Computed properties of SrLaAgSe3 (P21/m)

The starting structure is a calculated one from the Open Quantum Materials Database.

HSE06: hybrid DFT, gave the structure
r2SCAN: meta-GGA DFT, relaxed for itself
r2SCAN+SOC: meta-GGA DFT, at the HSE06 geometry
HISS+SOC: hybrid DFT, at the HSE06 geometry

Computing times, on virtual CPUs of a shared AMD EPYC server
Method | k-points | One run
HSE06 | 3×6×3 | 2.2 min on 4 CPUs
r2SCAN | 3×6×3 | 86 s on 1 CPU
r2SCAN+SOC | 3×6×3 | 2.8 min on 4 CPUs
HISS+SOC | 2×4×2 | 6.1 min on 6 CPUs
One run is the wall time to compute the 12-atom cell from scratch, at fixed geometry with those k-points, plus any analysis of its bands, orbitals and charges, which differs between methods. Semilocal runs correct the energies, forces and stresses of HISS+SOC for a coarse k-mesh, and a single run's time leaves them out.

HISS is a doubly range-separated hybrid on PBE, with exact exchange only at middle range.

The crystal is monoclinic (P21/m). Its primitive cell in POSCAR format:
SrLaAgSe3
1.0
7.9783 0 0.0159
0 4.2846 0
-2.4879 0 9.9202
Se Sr Ag La
6 2 2 2
Direct
0.0255 0.75 0.3274
0.9745 0.25 0.6726
0.5582 0.75 0.3522
0.4418 0.25 0.6478
0.72 0.75 0.9553
0.28 0.25 0.0447
0.2729 0.75 0.8067
0.7271 0.25 0.1933
0.0895 0.75 0.0861
0.9105 0.25 0.9139
0.7108 0.75 0.6519
0.2892 0.25 0.3481

At 0 K, PBEsol in a DFT program finds it unstable against strain.

Property | HSE06 | r2SCAN | r2SCAN+SOC | HISS+SOC
Band gap (eV) | 1.95 | 1.55 | 1.53 | 2.21
Formation energy (eV/atom) | −1.740 | −1.787 | n/a | n/a
Volume per atom (Å³) | 28.27 | 28.27 | n/a | n/a
Harmonic-mean electron mass (m_e) | n/a | 0.420 | 0.535 | 0.457
Harmonic-mean hole mass (m_e) | n/a | 0.55 | 0.54 | 0.51

The machine-learned potential MACE-MPA-0 has no result, as it relaxes the parent to another structure.